Relaxed structures: AlB3N4

Hydrostatic pressure was applied to AlB3N4. The atoms and the lattice relaxed at each pressure.

AlB3N4 (Imm2), at 3 GPa, relaxed in PBE+D3(BJ) (VASP):
{"group": "Imm2", "cell": {"a": 2.628, "b": 12.35, "c": 4.694}, "sites": [["Al", "2a", 0, 0, 0.0284], ["B", "2b", 0, 0.5, 0.0231], ["B", "4d", 0, 0.2506, 0.9782], ["N", "2a", 0, 0, 0.3886], ["N", "2b", 0, 0.5, 0.3133], ["N", "4d", 0, 0.2515, 0.6451]]}

AlB3N4 (Imm2), at 6 GPa, relaxed in PBE+D3(BJ) (VASP):
{"group": "Imm2", "cell": {"a": 2.619, "b": 11.843, "c": 4.683}, "sites": [["Al", "2a", 0, 0, 0.0285], ["B", "2b", 0, 0.5, 0.0228], ["B", "4d", 0, 0.2508, 0.9783], ["N", "2a", 0, 0, 0.3885], ["N", "2b", 0, 0.5, 0.3127], ["N", "4d", 0, 0.2519, 0.6454]]}
